Trigonal In7GaWSe7 from first principles

In7GaWSe7 was modelled from In7GaTeSe7 (P3m1; itself made from InSe by substitution) by replacing Te by W.

r2SCAN+rVV10: meta-GGA DFT (VASP), gave the structure
rev-vdW-DF2: plane-wave DFT (VASP), relaxed for itself

Computing times, on virtual CPUs of a shared Intel Xeon server
Method | k-points | One run
r2SCAN+rVV10 (VASP) | 9×9×1 | not given
rev-vdW-DF2 (VASP) | 9×9×1 | not given
r2SCAN (GPAW) | 9×9×1 | 11 min on 6 CPUs
HSE06 (VASP) | 5×5×1 | not given
One run is the wall time to compute the 16-atom cell from scratch, at fixed geometry with those k-points, plus any analysis of its bands, orbitals and charges, which differs between methods.

An atom moved by 1.4 Å as the cell relaxed, so its bonds may not be those that it was built with. A machine-learned potential finds that this structure, once disturbed, distorts and gains at least 16 meV per atom.

Trigonal, P3m1 (No. 156), with a = 3.800 Å, c = 35.231 Å
Ga 1b (1/3, 2/3, 0.4562)
Se 1c (2/3, 1/3, 0.4234), 1c (2/3, 1/3, 0.0835), 1b (1/3, 2/3, 0.3322), 1b (1/3, 2/3, 0.1743), 1c (2/3, 1/3, 0.9255), 1b (1/3, 2/3, 0.8359), 1b (1/3, 2/3, 0.6254)
In 1a (0, 0, 0.2927), 1a (0, 0, 0.2138), 1b (1/3, 2/3, 0.0439), 1a (0, 0, 0.7958), 1a (0, 0, 0.7130), 1b (1/3, 2/3, 0.9651), 1b (1/3, 2/3, 0.5307)
W 1c (2/3, 1/3, 0.5886)

Method | Formation energy (eV/atom) | Volume per atom (Å³)
r2SCAN+rVV10 | −0.287 | 27.54
rev-vdW-DF2 | −0.173 | 27.61

It has no band gap in r2SCAN+rVV10.